Relaxed structures: Cs2AgCl3

One point defect at a time was put into Cs2AgCl3: Cl vacancy (site 1 of 3); H interstitial. The perfect cell has 48 atoms. Its lattice was held, and the atoms relaxed.

Cs2AgCl3 (Pnma), relaxed in HSE06:
{"group": "Pnma", "cell": {"a": 13.437, "b": 4.634, "c": 13.919}, "sites": [["Ag", "4c", 0.2443, 0.25, 0.301], ["Cl", "4c", 0.0606, 0.25, 0.3585], ["Cl", "4c", 0.1389, 0.75, 0.9485], ["Cl", "4c", 0.2267, 0.25, 0.7121], ["Cs", "4c", 0.01, 0.75, 0.1728], ["Cs", "4c", 0.1717, 0.75, 0.5196]]}

Cs2AgCl3 (Pnma), relaxed in PBEsol:
{"group": "Pnma", "cell": {"a": 13.107, "b": 4.5, "c": 13.564}, "sites": [["Ag", "4c", 0.244, 0.25, 0.302], ["Cl", "4c", 0.0595, 0.25, 0.3598], ["Cl", "4c", 0.1381, 0.75, 0.95], ["Cl", "4c", 0.2268, 0.25, 0.713], ["Cs", "4c", 0.0104, 0.75, 0.1739], ["Cs", "4c", 0.1734, 0.75, 0.52]]}

Cs2AgCl3 (Pnma), relaxed in r2SCAN:
{"group": "Pnma", "cell": {"a": 13.309, "b": 4.584, "c": 13.793}, "sites": [["Ag", "4c", 0.2445, 0.25, 0.3013], ["Cl", "4c", 0.0593, 0.25, 0.3594], ["Cl", "4c", 0.1383, 0.75, 0.9501], ["Cl", "4c", 0.2261, 0.25, 0.7128], ["Cs", "4c", 0.011, 0.75, 0.1732], ["Cs", "4c", 0.1729, 0.75, 0.5197]]}

A neutral Cl vacancy (site 1 of 3) in Cs2AgCl3 (Pnma), 48-atom cell, spin-polarized, relaxed in HSE06:
47
Lattice="0 -9.2673 0 13.4369 0 0 0 4.6336 13.9194" pbc="T T T"
Cs 9.04 -3.475 0.292
Cs 9.063 -8.109 0.356
Cl 1.847 -8.109 0.717
Cl 1.823 -3.475 0.713
Cl 5.868 -3.475 1.941
Cl 5.88 -8.109 1.957
Cs 13.251 -5.815 2.435
Cs 13.251 -1.135 2.435
Ag 3.413 -8.109 2.767
Ag 3.393 -3.475 2.75
Cl 9.758 -5.732 2.93
Cl 9.758 -1.219 2.93
Cl 3.052 -5.79 4.007
Cl 3.052 -1.16 4.007
Ag 10.166 -3.475 4.152
Cs 6.613 -5.761 4.474
Cs 6.613 -1.189 4.474
Ag 9.808 1.158 4.614
Cl 12.664 -3.475 5.003
Cl 12.559 1.158 5.04
Cl 8.606 -3.475 6.254
Cs 2.368 -3.475 6.673
Cs 2.288 1.158 6.65
Cs 11.232 -5.737 7.211
Cs 11.232 -1.213 7.211
Cl 4.93 -5.836 7.664
Cl 4.93 -1.114 7.664
Cl 0.863 -5.784 8.916
Cl 0.863 -1.166 8.916
Cs 6.888 -3.475 9.362
Cs 6.811 1.158 9.496
Ag 3.333 -5.796 9.698
Ag 3.333 -1.155 9.698
Cl 10.323 1.158 9.806
Cl 10.411 -3.475 9.894
Cl 3.702 -3.475 10.936
Cl 3.67 1.158 10.972
Ag 9.992 -1.155 11.129
Ag 9.992 3.472 11.129
Cs 0.149 -3.475 11.511
Cs 0.123 1.158 11.49
Cl 7.535 -1.173 11.961
Cl 7.535 3.49 11.961
Cl 11.579 -1.15 13.155
Cl 11.579 3.467 13.155
Cs 4.388 -1.166 13.647
Cs 4.388 3.483 13.647

A neutral Cl vacancy (site 1 of 3) in Cs2AgCl3 (Pnma), 48-atom cell, spin-polarized, relaxed in PBEsol:
47
Lattice="0 -8.9999 0 13.1069 0 0 0 4.4999 13.5642" pbc="T T T"
Cs 8.852 -7.875 0.334
Cs 8.836 -3.375 0.294
Cl 1.794 -7.875 0.673
Cl 1.783 -3.375 0.673
Cl 5.755 -7.875 1.89
Cl 5.754 -3.375 1.887
Cs 12.933 -5.641 2.379
Cs 12.933 -1.109 2.379
Ag 3.337 -7.875 2.681
Ag 3.33 -3.375 2.673
Cl 9.523 -5.59 2.892
Cl 9.523 -1.16 2.892
Cl 2.98 -5.624 3.889
Cl 2.98 -1.126 3.889
Ag 9.922 -3.375 4.07
Cs 6.447 -5.611 4.37
Cs 6.447 -1.139 4.37
Ag 9.624 1.125 4.438
Cl 12.361 -3.375 4.892
Cl 12.267 1.125 4.911
Cl 8.38 -3.375 6.119
Cs 2.324 -3.375 6.5
Cs 2.251 1.125 6.476
Cs 10.905 -5.586 7.031
Cs 10.905 -1.164 7.031
Cl 4.805 -5.665 7.443
Cl 4.805 -1.085 7.443
Cl 0.817 -5.618 8.671
Cl 0.817 -1.132 8.671
Cs 6.713 -3.375 9.142
Cs 6.659 1.125 9.238
Ag 3.238 -5.631 9.439
Ag 3.238 -1.119 9.439
Cl 10.083 1.125 9.589
Cl 10.145 -3.375 9.662
Cl 3.602 -3.375 10.644
Cl 3.578 1.125 10.677
Ag 9.744 -1.118 10.86
Ag 9.744 3.368 10.86
Cs 0.147 -3.375 11.201
Cs 0.125 1.125 11.185
Cl 7.335 -1.136 11.674
Cl 7.335 3.385 11.674
Cl 11.298 -1.118 12.854
Cl 11.298 3.368 12.854
Cs 4.262 -1.13 13.293
Cs 4.262 3.38 13.293

A neutral Cl vacancy (site 1 of 3) in Cs2AgCl3 (Pnma), 48-atom cell, spin-polarized, relaxed in r2SCAN:
47
Lattice="0 -9.1681 0 13.309 0 0 0 4.584 13.7929" pbc="T T T"
Cs 8.99 -8.022 0.345
Cs 8.97 -3.438 0.302
Cl 1.827 -8.022 0.679
Cl 1.808 -3.438 0.677
Cl 5.846 -8.022 1.922
Cl 5.839 -3.438 1.914
Cs 13.124 -5.752 2.41
Cs 13.124 -1.124 2.41
Ag 3.384 -8.022 2.731
Ag 3.368 -3.438 2.72
Cl 9.668 -5.7 2.946
Cl 9.668 -1.176 2.946
Cl 3.016 -5.729 3.953
Cl 3.016 -1.147 3.953
Ag 10.076 -3.438 4.126
Cs 6.537 -5.708 4.444
Cs 6.537 -1.168 4.444
Ag 9.702 1.146 4.606
Cl 12.565 -3.438 4.965
Cl 12.431 1.146 4.981
Cl 8.511 -3.438 6.222
Cs 2.359 -3.438 6.611
Cs 2.27 1.146 6.582
Cs 11.086 -5.679 7.149
Cs 11.086 -1.197 7.149
Cl 4.876 -5.771 7.562
Cl 4.876 -1.105 7.562
Cl 0.832 -5.721 8.824
Cl 0.832 -1.155 8.824
Cs 6.824 -3.438 9.288
Cs 6.783 1.146 9.363
Ag 3.298 -5.737 9.606
Ag 3.298 -1.139 9.606
Cl 10.259 1.146 9.745
Cl 10.312 -3.438 9.828
Cl 3.666 -3.438 10.822
Cl 3.652 1.146 10.854
Ag 9.902 -1.137 11.04
Ag 9.902 3.429 11.04
Cs 0.157 -3.438 11.399
Cs 0.138 1.146 11.379
Cl 7.447 -1.151 11.861
Cl 7.447 3.443 11.861
Cl 11.475 -1.136 13.073
Cl 11.475 3.428 13.073
Cs 4.334 -1.151 13.515
Cs 4.334 3.443 13.515

A neutral H interstitial in Cs2AgCl3 (Pnma), 48-atom cell, spin-polarized, relaxed in HSE06:
49
Lattice="0 -9.2673 0 13.4369 0 0 0 4.6336 13.9194" pbc="T T T"
Cs 8.993 -8.09 0.288
Cs 8.993 -3.491 0.288
Cl 1.836 -8.117 0.711
Cl 1.836 -3.464 0.711
Cl 5.878 -8.098 1.979
Cl 5.878 -3.483 1.979
Cs 13.297 -5.791 2.413
Cs 13.285 -1.157 2.381
Ag 3.407 -8.104 2.768
Ag 3.407 -3.477 2.768
Cl 9.782 -1.157 2.906
Cl 9.758 -5.791 2.965
Cl 3.032 -5.791 4.007
Cl 3.018 -1.157 3.995
Ag 10.156 -3.463 4.179
Ag 10.156 1.15 4.179
Cs 6.577 -1.157 4.542
Cs 6.58 -5.791 4.572
Cl 12.633 -3.46 4.956
Cl 12.633 1.146 4.956
Cl 8.589 -3.454 6.221
Cl 8.589 1.141 6.221
Cs 2.312 -3.474 6.686
Cs 2.312 1.16 6.686
Cs 11.139 -5.791 7.183
Cs 11.15 -1.157 7.207
Cl 4.853 -5.791 7.678
Cl 4.863 -1.157 7.662
Cl 0.82 -5.791 8.926
Cl 0.842 -1.157 8.918
H 8.942 -5.791 9.436
Cs 6.868 -3.469 9.364
Cs 6.868 1.155 9.364
Ag 3.289 -5.791 9.732
Ag 3.309 -1.157 9.724
Cl 10.491 -3.351 9.894
Cl 10.491 1.038 9.894
Ag 9.815 3.477 10.848
Cl 3.68 -3.472 10.969
Cl 3.68 1.158 10.969
Ag 10.014 -1.157 11.218
Cs 0.144 -3.456 11.497
Cs 0.144 1.142 11.497
Cl 7.53 -1.157 11.968
Cl 7.479 3.477 12.083
Cl 11.326 3.477 12.879
Cl 11.587 -1.157 13.266
Cs 4.4 -1.157 13.646
Cs 4.379 3.477 13.665

A neutral H interstitial in Cs2AgCl3 (Pnma), 48-atom cell, spin-polarized, relaxed in PBEsol:
49
Lattice="0 -8.9999 0 13.1069 0 0 0 4.4999 13.5642" pbc="T T T"
Cs 8.79 -7.854 0.293
Cs 8.79 -3.393 0.293
Cl 1.784 -7.875 0.674
Cl 1.784 -3.372 0.674
Cl 5.746 -7.864 1.916
Cl 5.746 -3.383 1.916
Cs 12.94 -1.124 2.306
Cs 12.97 -5.623 2.371
Ag 3.326 -7.87 2.691
Ag 3.326 -3.377 2.691
Cl 9.531 -1.124 2.849
Cl 9.524 -5.623 2.904
Cl 2.961 -5.623 3.9
Cl 2.933 -1.124 3.882
Ag 9.914 -3.362 4.085
Ag 9.914 1.115 4.085
Cs 6.415 -5.623 4.447
Cs 6.405 -1.124 4.418
Cl 12.344 -3.351 4.836
Cl 12.344 1.104 4.836
Cl 8.371 -3.356 6.085
Cl 8.371 1.109 6.085
Cs 2.279 -3.374 6.514
Cs 2.279 1.127 6.514
Cs 10.851 -5.623 6.993
Cs 10.86 -1.124 7.011
Cl 4.743 -5.623 7.468
Cl 4.752 -1.124 7.451
Cl 0.783 -5.623 8.689
Cl 0.805 -1.124 8.677
H 8.699 -5.623 9.142
Cs 6.709 -3.37 9.147
Cs 6.709 1.123 9.147
Ag 3.202 -5.623 9.476
Ag 3.222 -1.124 9.469
Cl 10.239 -3.237 9.645
Cl 10.239 0.99 9.645
Ag 9.566 3.376 10.556
Cl 3.592 -3.372 10.681
Cl 3.592 1.125 10.681
Ag 9.76 -1.124 10.954
Cs 0.155 -3.351 11.194
Cs 0.155 1.104 11.194
Cl 7.33 -1.124 11.688
Cl 7.272 3.376 11.798
Cl 11.05 3.376 12.556
Cl 11.314 -1.124 12.953
Cs 4.27 -1.124 13.296
Cs 4.247 3.376 13.316

A neutral H interstitial in Cs2AgCl3 (Pnma), 48-atom cell, spin-polarized, relaxed in r2SCAN:
49
Lattice="0 -9.1681 0 13.309 0 0 0 4.584 13.7929" pbc="T T T"
Cs 8.923 -8 0.293
Cs 8.923 -3.457 0.293
Cl 1.814 -8.022 0.683
Cl 1.814 -3.435 0.683
Cl 5.839 -8.011 1.953
Cl 5.839 -3.447 1.953
Cs 13.122 -1.145 2.316
Cs 13.166 -5.729 2.405
Ag 3.374 -8.018 2.745
Ag 3.374 -3.439 2.745
Cl 9.663 -1.145 2.893
Cl 9.665 -5.729 2.956
Cl 2.966 -1.145 3.944
Cl 3.002 -5.729 3.967
Ag 10.06 -3.422 4.148
Ag 10.06 1.133 4.148
Cs 6.51 -5.729 4.531
Cs 6.496 -1.145 4.5
Cl 12.537 -3.409 4.91
Cl 12.537 1.12 4.91
Cl 8.503 -3.417 6.193
Cl 8.503 1.128 6.193
Cs 2.307 -3.436 6.624
Cs 2.307 1.147 6.624
Cs 11.029 -5.729 7.107
Cs 11.035 -1.145 7.133
Cl 4.818 -5.729 7.594
Cl 4.819 -1.145 7.572
Cl 0.794 -5.729 8.837
Cl 0.815 -1.145 8.827
H 8.843 -5.729 9.311
Cs 6.816 -3.425 9.292
Cs 6.816 1.136 9.292
Ag 3.258 -5.729 9.644
Ag 3.277 -1.145 9.638
Cl 10.402 -3.308 9.815
Cl 10.402 1.019 9.815
Ag 9.717 3.44 10.726
Cl 3.656 -3.435 10.864
Cl 3.656 1.146 10.864
Ag 9.911 -1.145 11.135
Cs 0.163 -3.416 11.391
Cs 0.163 1.127 11.391
Cl 7.436 -1.145 11.88
Cl 7.389 3.44 11.981
Cl 11.224 3.44 12.771
Cl 11.488 -1.145 13.17
Cs 4.34 -1.145 13.525
Cs 4.32 3.44 13.544
